Relaxed structures: Sc5CN4

Films of Sc5CN4 were cut with (001), (100) or (110) faces. Each has the bulk's composition, and bare surfaces. Indices refer to the conventional cell of the ordered crystal (I4/m). On the cubic axes of the simpler crystal in which C and N aren't told apart, (001) is of the type {100}, (100) is of the type {310} and (110) is of the type {210}. The in-plane lattice was held at the bulk's, and all atoms relaxed.

The (100) surface of Sc5CN4 (I4/m), 10.7 Å film, relaxed in r2SCAN:
30
Lattice="4.508 0 0 0 7.1883 0 0 0 22.9714" pbc="T T F"
N 0 6.676 6.554
Sc 2.254 6.66 6.571
Sc 0 1.417 7.255
N 2.254 1.421 7.255
C 0 3.558 7.9
Sc 2.254 3.515 7.965
N 2.254 5.733 8.486
Sc 0 5.767 8.531
N 0 0.72 9.337
Sc 2.254 0.74 9.361
N 2.254 2.887 10.048
Sc 0 2.859 10.112
Sc 2.254 5.017 10.731
N 0 5.018 10.764
Sc 0 0 11.486
C 2.254 0 11.486
N 0 2.17 12.207
Sc 2.254 2.172 12.241
Sc 0 4.329 12.86
N 2.254 4.302 12.924
Sc 2.254 6.448 13.61
N 0 6.468 13.635
Sc 0 1.421 14.44
N 2.254 1.455 14.485
Sc 2.254 3.674 15.006
C 0 3.63 15.072
Sc 0 5.772 15.717
N 2.254 5.767 15.716
N 0 0.512 16.417
Sc 2.254 0.528 16.4

The (100) surface of Sc5CN4 (I4/m), 10.7 Å film, relaxed in PBEsol:
30
Lattice="4.4786 0 0 0 7.1296 0 0 0 22.9714" pbc="T T F"
N 0 6.617 6.591
Sc 2.239 6.596 6.604
Sc 0 1.405 7.286
N 2.239 1.413 7.281
C 0 3.527 7.937
Sc 2.239 3.491 7.991
N 2.239 5.687 8.51
Sc 0 5.724 8.565
N 0 0.71 9.351
Sc 2.239 0.734 9.374
Sc 0 2.834 10.121
N 2.239 2.862 10.059
Sc 2.239 4.974 10.739
N 0 4.98 10.769
Sc 0 0 11.486
C 2.239 0 11.486
N 0 2.15 12.203
Sc 2.239 2.156 12.233
Sc 0 4.295 12.85
N 2.239 4.267 12.912
N 0 6.419 13.62
Sc 2.239 6.396 13.597
Sc 0 1.406 14.406
N 2.239 1.443 14.461
C 0 3.602 15.034
Sc 2.239 3.639 14.98
Sc 0 5.724 15.685
N 2.239 5.717 15.691
N 0 0.513 16.38
Sc 2.239 0.533 16.367

The (110) surface of Sc5CN4 (I4/m), 10.1 Å film, relaxed in r2SCAN:
20
Lattice="4.508 0 0 -2.254 5.0829 0 0 0 22.1575" pbc="T T F"
Sc 2.254 3.835 6.556
N 0 3.883 6.601
Sc 0 2.115 7.642
N 2.254 2.087 7.614
Sc 2.254 0.026 8.4
C 2.254 5.065 8.408
N 0 3.04 9.589
Sc 2.254 3.01 9.598
Sc 0 1 10.627
N 2.254 1.011 10.584
Sc 0 4.082 11.531
N 2.254 4.072 11.574
N 0 2.043 12.569
Sc 2.254 2.073 12.559
C 2.254 0.018 13.75
Sc 2.254 5.057 13.757
Sc 0 2.968 14.516
N 2.254 2.995 14.544
N 0 1.2 15.556
Sc 2.254 1.248 15.601

The (110) surface of Sc5CN4 (I4/m), 10.1 Å film, relaxed in PBEsol:
20
Lattice="4.4786 0 0 -2.2393 5.0414 0 0 0 22.1575" pbc="T T F"
Sc 2.239 3.817 6.588
N 0 3.859 6.637
N 2.239 2.074 7.634
Sc 0 2.093 7.662
Sc 2.239 0.023 8.436
C 2.239 5.027 8.436
N 0 3.017 9.597
Sc 2.239 2.987 9.609
Sc 0 0.994 10.626
N 2.239 1.003 10.585
Sc 0 4.047 11.531
N 2.239 4.039 11.572
Sc 2.239 2.055 12.549
N 0 2.025 12.56
C 2.239 0.014 13.721
Sc 2.239 5.018 13.722
Sc 0 2.948 14.496
N 2.239 2.968 14.524
N 0 1.183 15.52
Sc 2.239 1.225 15.569
